Crystal record: In2TeO (Ima2)

This crystal was derived from In2TeS (Ima2; itself made from InTe by substitution) by replacing S by O.

How was it computed?
The geometry is from r2SCAN (VASP, 520 eV cutoff) under symmetry constraints. Single-point runs followed with the hybrid HSE06@PBE (GPAW). Values from PBE (VASP) follow a separate relaxation.

Computing times, on virtual CPUs of a shared server
Method | k-points | One run
r2SCAN (VASP) | 6×6×6 | not given
PBE (VASP) | 6×6×6 | not given
SCAN (VASP) | 6×6×6 | not given
HSE06@PBE (GPAW) | 4×4×4 | 6.9 min on 8 CPUs
One run is the wall time to compute the 8-atom cell from scratch, at fixed geometry with those k-points, plus any analysis of its bands, orbitals and charges, which differs between methods.

An atom moved by 1.0 Å as the cell relaxed, so its bonds may not be those that it was built with. The cell's proportions changed by 24% as it relaxed. A machine-learned potential finds that this structure, once disturbed, distorts and gains at least 58 meV per atom. Spin-orbit coupling is left out of the properties listed below, though the crystal holds Te.

Where are the atoms?
The crystal is orthorhombic (Ima2). Its primitive cell in fractional coordinates:
a, b, c = 6.984, 6.984, 6.984 Å; α, β, γ = 126.91°, 94.02°, 109.23°
O 0.9964 0.1967 0.2997
O 0.897 0.6967 0.7003
In 0.1883 0.1883 0
In 0.1883 0.6883 0.5
In 0.7798 0.2798 0.5
In 0.7798 0.7798 0
Te 0.7643 0.3352 0.9291
Te 0.4061 0.8352 0.0709

What does the calculation predict?
Property | r2SCAN | HSE06@PBE | PBE
Band gap (eV) | 0.85 | 1.10 | 0.85
Formation energy (eV/atom) | −0.672 | n/a | −0.566
Volume per atom (Å³) | 30.06 | n/a | 30.86
Harmonic-mean electron mass (m_e) | 0.308 | n/a | 0.367
Harmonic-mean hole mass (m_e) | 0.30 | n/a | 0.62

In r2SCAN the gap is indirect; the valence edge is mainly In s; the conduction edge is mainly In p.

What is known of its stability?
At 0 K, the machine-learned potential MACE-MPA-0 finds it unstable, with imaginary vibration at the zone centre (down to 68i cm⁻¹).